Orthorhombic BSeF from first principles

BSeF was modelled from BSF (Amm2) by replacing S by Se.

Structure relaxed by HSE06+D3 in the program VASP. Also run on that structure: RPA@r2SCAN (VASP). Relaxed separately: r2SCAN+D3(BJ) (our DFT code).

Computing times, on virtual CPUs of a shared AMD EPYC server
Method | k-points | One run
HSE06+D3 (VASP) | 5×4×4 | not given
r2SCAN+D3(BJ) (our DFT code) | 9×7×7 | 22 s on 1 CPU
mBEEF (VASP) | 9×7×7 | not given
mBJ (VASP) | 9×7×7 | not given
DD-r2SCANH (VASP) | 5×4×4 | not given
RPA@r2SCAN (VASP) | n/a | not given
HSE06+BSE (VASP) | 14×10×10 | not given
One run is the wall time to compute the 3-atom cell from scratch, at fixed geometry with those k-points, plus any analysis of its bands, orbitals and charges, which differs between methods. One run of DD-r2SCANH (VASP) leaves out the run for its permittivity. Semilocal runs correct the energies, forces and stresses of HSE06+D3 (VASP) for a coarse k-mesh, and a single run's time leaves them out. The time of a method with +BSE in its name includes its semilocal bands and screening, but not the run whose gap it borrows. The RPA's time for a cell covers about twenty starts of its program, on the primitive cell and several k-meshes, which count as one run.

The RPA's numerical error is about 5 meV per atom in a crystal with a clear gap and 15 in one without, or at times three times that, so it doesn't resolve smaller differences. HSE06+D3 (VASP): In tests on layered crystals, this functional mostly had a layer's own lattice within 1%, but put the layers 2 to 3% too far apart. The HSE06+D3 k-mesh is coarse, which can put its gap about 0.05 eV off.

Band gap (eV): HSE06+D3 gives 3.18, r2SCAN+D3(BJ) gives 2.45
Formation energy (eV/atom): r2SCAN+D3(BJ) gives −1.341, RPA@r2SCAN gives −1.304
Volume per atom (Å³): HSE06+D3 gives 20.93, r2SCAN+D3(BJ) gives 19.55
Harmonic-mean electron mass (m_e): r2SCAN+D3(BJ) gives 0.609
Harmonic-mean hole mass (m_e): r2SCAN+D3(BJ) gives 0.72
Highest TO phonon at Γ (cm⁻¹): HSE06+D3 gives 1347, r2SCAN+D3(BJ) gives 1339

In HSE06+D3 the gap is indirect. mBJ in the program VASP disagrees on the harmonic-mean hole mass, giving 1.07 m_e. The hybrid DD-r2SCANH in the program VASP disagrees on the band gap, giving 4.51 eV. Excitons were added by the Bethe-Salpeter equation (HSE06+BSE, in VASP), on r2SCAN bands moved rigidly to the gap of HSE06+D3. In tests, such excitons' binding energies lay 10 to 90% above those of published calculations. The ions are held still. In a polar crystal their screening weakens the real binding, at times severalfold if it is well under 1 eV. HSE06's gap is often 1 to 3 eV too narrow in a wide-gap crystal, and about 1 eV in a thin film, which puts the excitons too low by as much, and an index up to 15% too high. In HSE06+BSE, the lowest direct exciton's binding energy is 1.40 eV and the lowest bright exciton's energy is 2.10 eV. The binding energy counts from the smallest direct gap, and that exciton is bright. The cohesive energies that follow leave out zero-point motion and spin-orbit coupling. Auxiliary-field quantum Monte Carlo (AFQMC, in our DFT code with VASP) gives a cohesive energy of 4.47 ± 0.05 eV/atom at the HSE06+D3 geometry, while PBEsol gives 4.88, r2SCAN gives 4.54, Hartree-Fock gives 3.13 and the RPA on Hartree-Fock's orbitals gives 4.20.

At 0 K, HSE06+D3 finds no imaginary vibration at the zone centre, though the machine-learned potential PET-MAD-S 1.6+D3(BJ) finds almost no stiffness against one strain.

The crystal is orthorhombic, Amm2 (No. 38), with a = 3.173 Å, b = 6.957 Å, c = 5.689 Å. Its sites are B 2a (0, 0, 0.995); F 2a (0, 0, 0.764); Se 2b (1/2, 0, 0.195). B has 1 F at 1.31 and 2 Se at 1.95 Å.